Trigonal BaWPO6 from first principles

BaWPO6 was modelled from BaMoSbO6 (P312) by replacing Sb by P, then replacing Mo by W.

Method
VASP relaxed the cell in r2SCAN, with PBE PAW potentials (O, P, Ba_sv_GW, W_sv), a 520 eV cutoff, Gaussian smearing of 0.1 eV. A copy was also relaxed with PBEsol (VASP), the machine-learned potential MACE-MPA-0 and N12 (VASP).

Computing times, on virtual CPUs of a shared Intel Xeon server
Method | k-points | One run
r2SCAN (VASP) | 7×7×6 | 3.5 min on 1 CPU
PBEsol (VASP) | 7×7×6 | 1.9 min on 1 CPU
N12 (VASP) | 7×7×6 | 1.7 min on 1 CPU
SCAN (VASP) | 7×7×6 | 4.6 min on 1 CPU
MACE-MPA-0 | n/a | under 1 s on 1 CPU
One run is the wall time to compute the 9-atom cell from scratch, at fixed geometry with those k-points, plus any analysis of its bands, orbitals and charges, which differs between methods.

The formation energy's elemental references include orthorhombic P. N12 is a nonseparable gradient functional of the Minnesota family, fitted to molecules and solids. The density of states is a broadened average over interpolated bands, and can be 20% or more from the value at the Fermi level itself.

Structure
The crystal is trigonal (P312). Its primitive cell in POSCAR format:
BaWPO6
1.0
5.0261 0 0
-2.513 4.3527 0
0 0 5.6703
O W P Ba
6 1 1 1
Direct
0.9653 0.3772 0.6779
0.6228 0.5881 0.6779
0.4119 0.0347 0.6779
0.6228 0.0347 0.3221
0.4119 0.3772 0.3221
0.9653 0.5881 0.3221
0.3333 0.6667 0.5
0.6667 0.3333 0.5
0 0 0

Stability
At 0 K, PBEsol finds no imaginary vibration at the zone centre.

Properties
Property | r2SCAN | PBEsol | MACE-MPA-0 | N12
Formation energy (eV/atom) | −2.451 | −2.373 | n/a | −2.256
Volume per atom (Å³) | 13.78 | 13.64 | 14.36 | 13.51
Bulk modulus (GPa) | 119 | 115 | 103 | 117
Density of states at E_F (states/eV per atom) | 0.33 | 0.32 | n/a | 0.35
Shear modulus (GPa) | 49 | 47 | 43 | 48
Debye temperature from elasticity (K) | 396 | 387 | 373 | 393

It has no band gap in r2SCAN, and the states at the Fermi level are mainly W d. The hybrid HSE06 in the program VASP has no result, as it failed a test of convergence.